Crystal record: Y4PNS2 (P2/m)

Y4PNS2 was modelled from Y4CNS2 (P2/m) by replacing C by P.

Method
The DFT code relaxed the cell in r2SCAN, with the DFT code's soft PAW datasets, plane waves to 500 eV, Gaussian smearing of 0.1 eV. A copy was also relaxed with PBEsol and the machine-learned potential PET-OMat-S.

Computing times, on virtual CPUs of a shared AMD EPYC server
Method | k-points | One run
r2SCAN | 6×10×6 | 94 s on 1 CPU
PBEsol | 6×10×6 | 58 s on 1 CPU
r2SCAN+SOC | 6×10×6 | 1.7 min on 2 CPUs
HSE06 | 5×8×5 | 49 s on 4 CPUs
HISS | 5×8×5 | 52 s on 4 CPUs
PET-OMat-S | n/a | under 1 s on 1 CPU
One run is the wall time to compute the 8-atom cell from scratch, at fixed geometry with those k-points, plus any analysis of its bands, orbitals and charges, which differs between methods.

The formation energy's elemental references include orthorhombic P and the S8 molecule. The resistivity is only the part that phonons cause in a perfect, ordered crystal, by the Boltzmann equation with harmonic phonons and no thermal expansion. In tests, half of 74 compounds measured 1.1 to 2 times r2SCAN's value, or 1.2 to 2.1 times PBEsol's, in part from their defects. A quarter measured more, carbides often several times as much, and a few about a third less than was computed. The mean over directions is the inverse of the mean conductivity, and is near a polycrystal's value.

Properties
Property | Method and value
Formation energy (eV/atom) | r2SCAN gives −2.085, PBEsol gives −1.931, PET-OMat-S gives −1.853
Volume per atom (Å³) | r2SCAN gives 19.98, PBEsol gives 19.30, PET-OMat-S gives 19.98
Resistivity from phonons at 300 K (mean over directions), in μΩ cm | r2SCAN gives 30.7, PBEsol gives 25.1
Bulk modulus (GPa) | PBEsol gives 108, PET-OMat-S gives 97

It has no band gap in r2SCAN, and the states at the Fermi level are mainly Y d. It has none in HSE06 or HISS either.

Stability
At 0 K, r2SCAN finds no imaginary vibration in a supercell of 128 atoms.

Structure
The crystal is monoclinic (P2/m). Its primitive cell in POSCAR format:
Y4PNS2
1.0
6.6196 0 0.0098
0 3.8035 0
-2.1966 0 6.3461
P N S Y
1 1 2 4
Direct
0 0 0
0.5 0.5 0
0 0.5 0.5
0.5 0 0.5
0.278 0 0.7821
0.722 0 0.2179
0.2637 0.5 0.2279
0.7363 0.5 0.7721